Relaxed structures: Li2InAlSSe3

In Li2InAlSSe3, every Al atom was replaced by Sc or Ga. Each began in the structure of Li2InAlSSe3, and the atoms and the lattice relaxed within its symmetry.

Li2InScSSe3 (P1), relaxed in PBEsol (GPAW):
8
Lattice="5.9207 0.0186 -0.0143 0.0019 5.8778 -0.0067 -2.9542 -2.9311 5.7671" pbc="T T T"
Li 5.909 0.016 -0.008
Se 4.374 4.343 1.313
S 1.452 1.398 1.358
Li -0.014 2.794 2.729
In 2.863 -0.046 2.805
Se 1.383 -1.571 4.266
Se -1.543 1.436 4.274
Sc -0.117 -0.107 5.723

Li2InGaSSe3 (P1), relaxed in PBEsol (GPAW):
8
Lattice="5.8882 0.0057 -0.0052 -0.0108 5.8076 0.0165 -2.9236 -2.8674 5.5481" pbc="T T T"
Li 5.873 0.003 0.01
S 1.483 1.456 1.268
Se 4.296 4.202 1.276
Li -0.003 2.767 2.635
In 2.851 -0.035 2.707
Se 1.308 -1.51 4.155
Se -1.47 1.405 4.169
Ga -0.094 -0.068 5.503

Li2InGaSSe3 (P1), relaxed in r2SCAN (VASP):
8
Lattice="5.883 0.0028 -0.0015 -0.0136 5.8146 0.0125 -2.9161 -2.8734 5.5767" pbc="T T T"
Li 5.844 5.812 0.017
S 1.486 1.464 1.268
Se 4.285 4.194 1.28
Li -0.002 2.777 2.645
In 2.852 -0.034 2.723
Se 1.304 -1.505 4.183
Se -1.451 1.394 4.196
Ga -0.092 -0.078 5.538

Li2InScSSe3 (P1), held on the lattice of Li2InAlSSe3, relaxed in HSE06 (VASP):
8
Lattice="5.8817 0.0048 -0.0015 -0.0116 5.8255 0.0156 -2.9165 -2.8766 5.5403" pbc="T T T"
Li 5.863 5.826 0.018
S 1.394 1.381 1.322
Se 4.379 4.304 1.298
Li -0.014 2.785 2.636
In 2.851 -0.042 2.708
Se 1.388 -1.595 4.112
Se -1.537 1.484 4.116
Sc -0.098 -0.078 5.511

Li2InScSSe3 (P1), held on the lattice of Li2InAlSSe3, relaxed in PBEsol (GPAW):
8
Lattice="5.8867 0.0044 -0.002 -0.012 5.813 0.0171 -2.9193 -2.8687 5.5057" pbc="T T T"
Li -0.003 0.006 0.011
S 1.409 1.382 1.312
Se 4.376 4.294 1.278
Li -0.017 2.776 2.607
In 2.855 -0.048 2.7
Se 1.377 -1.596 4.092
Se -1.538 1.483 4.1
Sc -0.098 -0.075 5.474

Li2InScSSe3 (P1), held on the lattice of Li2InAlSSe3, relaxed in r2SCAN (VASP):
8
Lattice="5.8806 0.0052 0.0005 -0.0112 5.8201 0.0125 -2.9143 -2.8771 5.5441" pbc="T T T"
Li -0.011 5.817 0.017
S 1.389 1.381 1.325
Se 4.382 4.301 1.294
Li -0.018 2.786 2.633
In 2.849 -0.044 2.712
Se 1.389 -1.604 4.118
Se -1.531 1.482 4.117
Sc -0.096 -0.082 5.514
